Crystal record: W2NbC3 (Immm)

This crystal was modelled from Ta2NbC3 (Immm; itself made from TaC by substitution) by replacing Ta by W.

How was it computed?
The geometry is from PBE (VASP, 520 eV cutoff) under symmetry constraints. Values from the machine-learned potential PET-OMAD-S follow a separate relaxation.

Computing times, on virtual CPUs of a shared server
Method | k-points | One run
PBE (VASP) | 12×12×12 | 3.3 min on 1 CPU
LAK (VASP) | 12×12×12 | 3 min on 4 CPUs
PET-OMAD-S | n/a | under 1 s on 1 CPU
One run is the wall time to compute the 6-atom cell from scratch, at fixed geometry with those k-points, plus any analysis of its bands, orbitals and charges, which differs between methods.

The density of states is a broadened average over interpolated bands, and can be 20% or more from the value at the Fermi level itself. The formation energy's elemental references include diamond-cubic C.

Where are the atoms?
{"space_group": "Immm (No. 71)", "abc_angstrom": [3.115, 4.419, 9.359], "angles": [90, 90, 90], "sites": [["C", "4j", 0.5, 0, 0.1703], ["C", "2d", 0, 0.5, 0], ["Nb", "2a", 0, 0, 0], ["W", "4i", 0, 0, 0.3344]]}

What does the calculation predict?
Property | PBE | PET-OMAD-S
Formation energy (eV/atom) | −0.066 | −0.082
Volume per atom (Å³) | 10.74 | 10.52
Bulk modulus (GPa) | n/a | 331
Density of states at E_F (states/eV per atom) | 0.45 | n/a

It has no band gap in PBE, and the states at the Fermi level are mainly W d and Nb d.

What is known of its stability?
At 0 K, PET-OMAD-S finds it unstable, with imaginary vibration in a supercell of 48 atoms (down to 56i cm⁻¹).